Relaxed structures: GaGeSb

In GaGeSb, every Ge atom was replaced by Si or Sn. Each began in the structure of GaGeSb, and the atoms and the lattice relaxed within its symmetry.

GaGeSb (P-3m1), relaxed in MS1 (VASP):
{"group": "P-3m1", "cell": {"a": 4.235, "c": 10.424}, "sites": [["Ga", "2c", 0, 0, 0.1177], ["Ge", "2d", "1/3", "2/3", 0.4643], ["Sb", "2d", "1/3", "2/3", 0.2104]]}

GaSiSb (P-3m1), relaxed in PBEsol (our DFT code):
{"group": "P-3m1", "cell": {"a": 4.145, "c": 10.283}, "sites": [["Ga", "2c", 0, 0, 0.1184], ["Sb", "2d", "1/3", "2/3", 0.2172], ["Si", "2d", "1/3", "2/3", 0.4681]]}

GaSiSb (P-3m1), relaxed in LDA (GPAW):
{"group": "P-3m1", "cell": {"a": 4.112, "c": 10.199}, "sites": [["Ga", "2c", 0, 0, 0.1185], ["Sb", "2d", "1/3", "2/3", 0.2172], ["Si", "2d", "1/3", "2/3", 0.4682]]}

GaSiSb (P-3m1), relaxed in r2SCAN+SOC (our DFT code):
{"group": "P-3m1", "cell": {"a": 4.16, "c": 10.309}, "sites": [["Ga", "2c", 0, 0, 0.1184], ["Sb", "2d", "1/3", "2/3", 0.2167], ["Si", "2d", "1/3", "2/3", 0.4675]]}

GaSiSb (P-3m1), relaxed in MS1 (VASP):
{"group": "P-3m1", "cell": {"a": 4.157, "c": 10.336}, "sites": [["Ga", "2c", 0, 0, 0.1185], ["Sb", "2d", "1/3", "2/3", 0.2165], ["Si", "2d", "1/3", "2/3", 0.4674]]}

GaSiSb (P-3m1), relaxed in HSE06 (our DFT code):
{"group": "P-3m1", "cell": {"a": 4.16, "c": 10.32}, "sites": [["Ga", "2c", 0, 0, 0.1192], ["Sb", "2d", "1/3", "2/3", 0.2177], ["Si", "2d", "1/3", "2/3", 0.4674]]}

GaSnSb (P-3m1), relaxed in PBEsol (our DFT code):
{"group": "P-3m1", "cell": {"a": 4.444, "c": 10.851}, "sites": [["Ga", "2c", 0, 0, 0.1135], ["Sb", "2d", "1/3", "2/3", 0.1931], ["Sn", "2d", "1/3", "2/3", 0.4527]]}

GaSnSb (P-3m1), relaxed in LDA (GPAW):
{"group": "P-3m1", "cell": {"a": 4.394, "c": 10.739}, "sites": [["Ga", "2c", 0, 0, 0.1136], ["Sb", "2d", "1/3", "2/3", 0.1933], ["Sn", "2d", "1/3", "2/3", 0.4529]]}

GaSnSb (P-3m1), relaxed in r2SCAN+SOC (our DFT code):
{"group": "P-3m1", "cell": {"a": 4.461, "c": 10.893}, "sites": [["Ga", "2c", 0, 0, 0.1133], ["Sb", "2d", "1/3", "2/3", 0.1938], ["Sn", "2d", "1/3", "2/3", 0.4532]]}

GaSnSb (P-3m1), relaxed in MS1 (VASP):
{"group": "P-3m1", "cell": {"a": 4.472, "c": 10.846}, "sites": [["Ga", "2c", 0, 0, 0.114], ["Sb", "2d", "1/3", "2/3", 0.1935], ["Sn", "2d", "1/3", "2/3", 0.4539]]}

GaSnSb (P-3m1), relaxed in HSE06 (our DFT code):
{"group": "P-3m1", "cell": {"a": 4.465, "c": 10.888}, "sites": [["Ga", "2c", 0, 0, 0.1142], ["Sb", "2d", "1/3", "2/3", 0.195], ["Sn", "2d", "1/3", "2/3", 0.4536]]}

GaSiSb (P-3m1), held on the lattice of GaGeSb, relaxed in r2SCAN (our DFT code):
{"group": "P-3m1", "cell": {"a": 4.236, "c": 10.423}, "sites": [["Ga", "2c", 0, 0, 0.119], ["Sb", "2d", "1/3", "2/3", 0.2161], ["Si", "2d", "1/3", "2/3", 0.4671]]}

GaSiSb (P-3m1), held on the lattice of GaGeSb, relaxed in PBEsol (our DFT code):
{"group": "P-3m1", "cell": {"a": 4.223, "c": 10.402}, "sites": [["Ga", "2c", 0, 0, 0.119], ["Sb", "2d", "1/3", "2/3", 0.2165], ["Si", "2d", "1/3", "2/3", 0.4675]]}

GaSiSb (P-3m1), held on the lattice of GaGeSb, relaxed in LDA (GPAW):
{"group": "P-3m1", "cell": {"a": 4.184, "c": 10.303}, "sites": [["Ga", "2c", 0, 0, 0.1191], ["Sb", "2d", "1/3", "2/3", 0.2163], ["Si", "2d", "1/3", "2/3", 0.4676]]}

GaSiSb (P-3m1), held on the lattice of GaGeSb, relaxed in r2SCAN+SOC (our DFT code):
{"group": "P-3m1", "cell": {"a": 4.235, "c": 10.426}, "sites": [["Ga", "2c", 0, 0, 0.119], ["Sb", "2d", "1/3", "2/3", 0.2162], ["Si", "2d", "1/3", "2/3", 0.4672]]}

GaSiSb (P-3m1), held on the lattice of GaGeSb, relaxed in MS1 (VASP):
{"group": "P-3m1", "cell": {"a": 4.235, "c": 10.422}, "sites": [["Ga", "2c", 0, 0, 0.1183], ["Sb", "2d", "1/3", "2/3", 0.2156], ["Si", "2d", "1/3", "2/3", 0.4671]]}

GaSiSb (P-3m1), held on the lattice of GaGeSb, relaxed in HSE06 (our DFT code):
{"group": "P-3m1", "cell": {"a": 4.243, "c": 10.433}, "sites": [["Ga", "2c", 0, 0, 0.1199], ["Sb", "2d", "1/3", "2/3", 0.2173], ["Si", "2d", "1/3", "2/3", 0.4672]]}
